Relaxed structures: GeBiSbSe4

Hydrostatic pressure was applied to GeBiSbSe4. The atoms and the lattice relaxed at each pressure.

GeBiSbSe4 (I-4m2), at 1.5 GPa, relaxed in PBEsol (VASP):
{"group": "I-4m2", "cell": {"a": 5.668, "c": 11.171}, "sites": [["Bi", "2b", 0, 0, 0.5], ["Ge", "2a", 0, 0, 0], ["Sb", "2d", 0, 0.5, 0.75], ["Se", "4e", 0, 0, 0.2415], ["Se", "4f", 0, 0.5, 0.0045]]}

GeBiSbSe4 (I-4m2), at 3 GPa, relaxed in PBEsol (VASP):
{"group": "I-4m2", "cell": {"a": 5.629, "c": 11.073}, "sites": [["Bi", "2b", 0, 0, 0.5], ["Ge", "2a", 0, 0, 0], ["Sb", "2d", 0, 0.5, 0.75], ["Se", "4e", 0, 0, 0.2411], ["Se", "4f", 0, 0.5, 0.0067]]}

GeBiSbSe4 (I-4m2), at 4.5 GPa, relaxed in PBEsol (VASP):
{"group": "I-4m2", "cell": {"a": 5.593, "c": 10.984}, "sites": [["Bi", "2b", 0, 0, 0.5], ["Ge", "2a", 0, 0, 0], ["Sb", "2d", 0, 0.5, 0.75], ["Se", "4e", 0, 0, 0.2408], ["Se", "4f", 0, 0.5, 0.0087]]}

GeBiSbSe4 (I-4m2), at 6 GPa, relaxed in PBEsol (VASP):
{"group": "I-4m2", "cell": {"a": 5.561, "c": 10.901}, "sites": [["Bi", "2b", 0, 0, 0.5], ["Ge", "2a", 0, 0, 0], ["Sb", "2d", 0, 0.5, 0.75], ["Se", "4e", 0, 0, 0.2405], ["Se", "4f", 0, 0.5, 0.0107]]}
